Monoclinic V2SnPt2Te10 from first principles

This crystal was modelled from V2SnPt2Se10 (Cm; itself made from PtSe2 by substitution) by replacing Se by Te.

The geometry is from rVV10 (420 eV cutoff) under symmetry constraints. Values from r2SCAN+D3(BJ) follow a separate relaxation.

Computing times, on virtual CPUs of a shared AMD EPYC server
Method | k-points | One run
rVV10 | 8×4×8 | 3.1 min on 8 CPUs
r2SCAN+D3(BJ) | 8×4×8 | 2.3 min on 12 CPUs
HSE06+D3(BJ) | 5×2×5 | 4.3 min on 12 CPUs
PBEsol+DMFT (w2dynamics) | 8×4×8 | not given
One run is the wall time to compute the 15-atom cell from scratch, at fixed geometry with those k-points, plus any analysis of its bands, orbitals and charges, which differs between methods. DMFT's k-points and times are for primitive cells, which can have fewer atoms, and one run covers its bands and all the iterations of its loop.

The density of states is a broadened average over interpolated bands, and can be 20% or more from the value at the Fermi level itself. Bulk V2SnPt2Te10 was computed with parallel spins. At its relaxed geometry under rVV10, one antiparallel start ends about 50 meV per magnetic atom higher, and no other order was tried. The geometry comes from the rVV10 functional, which tends to make lattice constants too large, by up to about 3%.

The crystal is monoclinic (Cm). Its primitive cell in extended XYZ format, in Å:
15
Lattice="0 4.0549 0 -2.9152 0 8.7332 12.0826 -2.0274 -0.308" pbc="T T T"
V -2.692 0 8.499
V -0.175 2.027 7.074
Te 5.962 0 5.205
Te 6.578 2.027 8.299
Te 2.609 2.027 7.427
Te 6.433 0 1.505
Te 2.815 0 0.246
Te 3.393 2.027 3.097
Te -0.141 2.027 1.684
Te 0.025 0 5.135
Te 8.909 2.027 3.239
Te 9.238 0 6.324
Sn 2.97 0 5.222
Pt 9.185 0 1.405
Pt 6.149 2.027 3.348

Property | rVV10 | r2SCAN+D3(BJ)
Formation energy (eV/atom) | −0.241 | −0.370
Spin moment per atom (μB) | 0.21 | 0.23
Volume per atom (Å³) | 28.28 | 26.89
Density of states within 0.4 eV of E_F (states/eV per atom) | 0.57 | 0.43

It has no band gap in rVV10, and the states at the Fermi level are mainly Te p and V d. Dynamical mean-field theory (PBEsol+DMFT in w2dynamics; U = 4.9 eV and J = 0.64 eV on V d; a static U of 2 eV on Te p) describes the paramagnet at 600 K. Such results depend on U and J, and some true Mott insulators stay metals. The paramagnet is a bad metal, in which d electrons of V scatter too strongly to form quasiparticles, so it has no mass enhancement. It has unscreened d moments of up to 2.2 μB.